Crystal record: MnAu5 (Pmmn)

The starting structure is a calculated one from the Alexandria database (agm005545998).

Method
The geometry is from PBEsol (VASP, 500 eV cutoff) under symmetry constraints. Single-point runs followed with r2SCAN (VASP). Values from the machine-learned potential SevenNet-0 follow a separate relaxation.

Computing times, on virtual CPUs of a shared Intel Xeon server
Method | k-points | One run
PBEsol (VASP) | 8×4×6 | not given
r2SCAN (VASP) | 8×4×6 | not given
SevenNet-0 | n/a | under 1 s on 1 CPU
PBEsol+DMFT (w2dynamics) | 10×6×4 | 15 min on 8 CPUs
One run is the wall time to compute the 12-atom cell from scratch, at fixed geometry with those k-points, plus any analysis of its bands, orbitals and charges, which differs between methods. DMFT's k-points and times are for primitive cells, which can have fewer atoms, and one run covers its bands and all the iterations of its loop.

The formation energy's elemental references include antiferromagnetic fcc Mn. The density of states is a broadened average over interpolated bands, and can be 20% or more from the value at the Fermi level itself. The spins were started parallel, and another order may lie lower.

Structure
The crystal is orthorhombic (Pmmn). Its primitive cell in fractional coordinates:
a, b, c = 3.88, 8.767, 5.843 Å; α, β, γ = 90°, 90°, 90°
Mn 0.5 0.5 0.1222
Mn 0 0 0.8778
Au 0.5 0.5 0.6265
Au 0 0 0.3735
Au 0.5 0.835 0.1191
Au 0 0.665 0.8809
Au 0.5 0.165 0.1191
Au 0 0.335 0.8809
Au 0.5 0.8387 0.6301
Au 0 0.6613 0.3699
Au 0.5 0.1613 0.6301
Au 0 0.3387 0.3699

Stability
At 0 K, SevenNet-0 finds no imaginary vibration in a supercell of 48 atoms.

Properties
Property | Method and value
Formation energy (eV/atom) | PBEsol gives −0.025, SevenNet-0 gives −0.053
Spin moment per atom (μB) | PBEsol gives 0.71, r2SCAN gives 0.75
Volume per atom (Å³) | PBEsol gives 16.56, SevenNet-0 gives 17.48
Bulk modulus (GPa) | SevenNet-0 gives 118
Density of states within 0.4 eV of E_F (states/eV per atom) | PBEsol gives 0.39, r2SCAN gives 0.30

It has no band gap in PBEsol, and the states at the Fermi level are mainly Au d and Mn d. Dynamical mean-field theory (PBEsol+DMFT in w2dynamics; U = 6 eV and J = 0.76 eV on Mn d) describes the paramagnet at 600 K. Such results depend on U and J. The paramagnet is a metal whose carriers scatter strongly off the large moments of Mn, so no mass enhancement is given. It has unscreened d moments of up to 3.9 μB.